Relaxed structures: CsSbO2

In CsSbO2, every Cs atom was replaced by K or Rb. Each began in the structure of CsSbO2, and the atoms and the lattice relaxed within its symmetry.

CsSbO2 (C2/c), relaxed in LDA (GPAW):
{"group": "C2/c", "cell": {"a": 7.95, "b": 9.406, "c": 5.518, "beta": 122.04}, "sites": [["Cs", "4e", 0, 0.1476, 0.75], ["O", "8f", 0.1731, 0.4559, 0.7026], ["Sb", "4e", 0, 0.4148, 0.25]]}

CsSbO2 (C2/c), relaxed in AM05 (SIESTA):
{"group": "C2/c", "cell": {"a": 8.212, "b": 9.831, "c": 5.709, "beta": 122.81}, "sites": [["Cs", "4e", 0, 0.1491, 0.75], ["O", "8f", 0.1762, 0.455, 0.7066], ["Sb", "4e", 0, 0.4194, 0.25]]}

KSbO2 (C2/c), relaxed in LDA (GPAW):
{"group": "C2/c", "cell": {"a": 7.698, "b": 7.824, "c": 5.543, "beta": 124.91}, "sites": [["K", "4e", 0, 0.1314, 0.75], ["O", "8f", 0.1837, 0.4461, 0.7196], ["Sb", "4e", 0, 0.3954, 0.25]]}

KSbO2 (C2/c), relaxed in AM05 (SIESTA):
{"group": "C2/c", "cell": {"a": 7.859, "b": 8.31, "c": 5.723, "beta": 124.99}, "sites": [["K", "4e", 0, 0.1366, 0.75], ["O", "8f", 0.1867, 0.4445, 0.7204], ["Sb", "4e", 0, 0.403, 0.25]]}

RbSbO2 (C2/c), relaxed in LDA (GPAW):
{"group": "C2/c", "cell": {"a": 7.854, "b": 8.453, "c": 5.539, "beta": 123.46}, "sites": [["O", "8f", 0.1774, 0.4505, 0.7105], ["Rb", "4e", 0, 0.1386, 0.75], ["Sb", "4e", 0, 0.4044, 0.25]]}

RbSbO2 (C2/c), relaxed in AM05 (SIESTA):
{"group": "C2/c", "cell": {"a": 8.045, "b": 8.939, "c": 5.725, "beta": 123.74}, "sites": [["O", "8f", 0.1806, 0.4493, 0.7123], ["Rb", "4e", 0, 0.143, 0.75], ["Sb", "4e", 0, 0.4108, 0.25]]}

RbSbO2 (C2/c), held on the lattice of CsSbO2, relaxed in r2SCAN (VASP):
{"group": "C2/c", "cell": {"a": 8.117, "b": 10.007, "c": 5.573, "beta": 121.71}, "sites": [["O", "8f", 0.1725, 0.458, 0.7029], ["Rb", "4e", 0, 0.1371, 0.75], ["Sb", "4e", 0, 0.4199, 0.25]]}

RbSbO2 (C2/c), held on the lattice of CsSbO2, relaxed in LDA (GPAW):
{"group": "C2/c", "cell": {"a": 7.949, "b": 9.406, "c": 5.518, "beta": 122.03}, "sites": [["O", "8f", 0.175, 0.4552, 0.7065], ["Rb", "4e", 0, 0.1386, 0.75], ["Sb", "4e", 0, 0.4151, 0.25]]}

RbSbO2 (C2/c), held on the lattice of CsSbO2, relaxed in AM05 (SIESTA):
{"group": "C2/c", "cell": {"a": 8.213, "b": 9.831, "c": 5.709, "beta": 122.81}, "sites": [["O", "8f", 0.1778, 0.4544, 0.7098], ["Rb", "4e", 0, 0.1394, 0.75], ["Sb", "4e", 0, 0.4198, 0.25]]}
